Relaxed structures: In2GaAl2As5

Films of In2GaAl2As5 with (010) faces were cut to different thicknesses. Each has the bulk's composition, and bare surfaces. Indices refer to the conventional cell of the ordered crystal (Cm). The in-plane lattice was held at the bulk's, and all atoms relaxed.

The (010) surface of In2GaAl2As5 (Cm), 4.1 Å film, relaxed in PBEsol (Quantum ESPRESSO):
20
Lattice="12.3706 -0.0006 0 -2.7354 9.7181 0 0 0 15.0635" pbc="T T F"
As 10.565 2.91 6.119
As 3.649 1.052 6.213
As 5.213 4.736 6.313
As -0.536 6.632 6.26
As 6.281 8.586 6.296
In 10.809 0.545 7.208
Ga -0.225 4.406 7.205
Al 5.304 2.49 7.276
Al 6.684 6.41 7.325
In 1.117 8.391 7.29
Al 1.866 1.551 7.739
In 8.67 3.532 7.773
Al 10.122 7.349 7.788
In 3.256 5.404 7.856
Ga 4.592 9.265 7.859
As 7.017 1.773 8.803
As 1.463 3.728 8.768
As -2.34 9.595 8.75
As 8.467 5.911 8.851
As 3.012 7.769 8.944

The (010) surface of In2GaAl2As5 (Cm), 6.2 Å film, relaxed in PBEsol (Quantum ESPRESSO):
30
Lattice="12.3706 -0.0006 0 -2.7354 9.7181 0 0 0 17.1271" pbc="T T F"
As 10.356 2.993 6.166
As 4.96 4.793 6.193
As 3.387 1.189 6.31
As -0.819 6.715 6.312
As 6.066 8.667 6.306
In 10.843 0.511 6.827
In 1.118 8.392 6.849
Ga -0.224 4.44 6.922
Al 6.65 6.378 6.929
Al 5.328 2.516 6.952
Al 2.334 1.427 8.564
As 7.036 1.774 8.564
In 9.187 3.343 8.564
As 1.488 3.778 8.564
In 3.752 5.2 8.564
As 8.413 5.889 8.564
Al -1.805 7.175 8.564
As 3.016 7.74 8.564
Ga 5.091 9.084 8.564
As -2.369 9.598 8.564
Al 5.328 2.516 10.175
Ga -0.224 4.44 10.205
Al 6.65 6.378 10.198
In 10.843 0.511 10.3
In 1.118 8.392 10.278
As 3.387 1.189 10.817
As -0.819 6.715 10.815
As 6.066 8.667 10.821
As 4.96 4.793 10.934
As 10.356 2.993 10.961

The (010) surface of In2GaAl2As5 (Cm), 8.3 Å film, relaxed in PBEsol (Quantum ESPRESSO):
40
Lattice="12.3706 -0.0006 0 -2.7354 9.7181 0 0 0 19.1907" pbc="T T F"
As 10.37 2.991 6.125
As 5 4.794 6.176
As 3.372 1.183 6.272
As -0.807 6.703 6.3
As 6.061 8.674 6.295
In 10.779 0.538 6.95
Ga -0.278 4.446 7.029
In 1.054 8.418 6.985
Al 5.244 2.533 7.053
Al 6.594 6.416 7.061
Al 2.217 1.454 8.429
In 9.049 3.396 8.384
In 3.633 5.235 8.4
Ga 4.966 9.162 8.444
Al -1.885 7.193 8.458
As 6.944 1.807 8.638
As 1.42 3.794 8.644
As 2.957 7.764 8.625
As -2.427 9.601 8.604
As 8.353 5.936 8.67
As 3.536 1.077 10.521
As 6.237 8.652 10.547
As 10.51 2.904 10.566
As 5.126 4.741 10.586
As -0.609 6.666 10.553
Al 5.668 2.333 10.733
Ga 0.148 4.303 10.747
In 11.186 0.376 10.79
Al 7.034 6.313 10.762
In 1.496 8.255 10.806
Al 1.776 1.557 12.13
Al 10.061 7.392 12.138
In 8.607 3.558 12.206
In 3.226 5.397 12.241
Ga 4.539 9.305 12.162
As 6.746 1.843 12.891
As 1.243 3.815 12.896
As 8.189 6.042 12.918
As -2.553 9.653 13.015
As 2.817 7.85 13.066
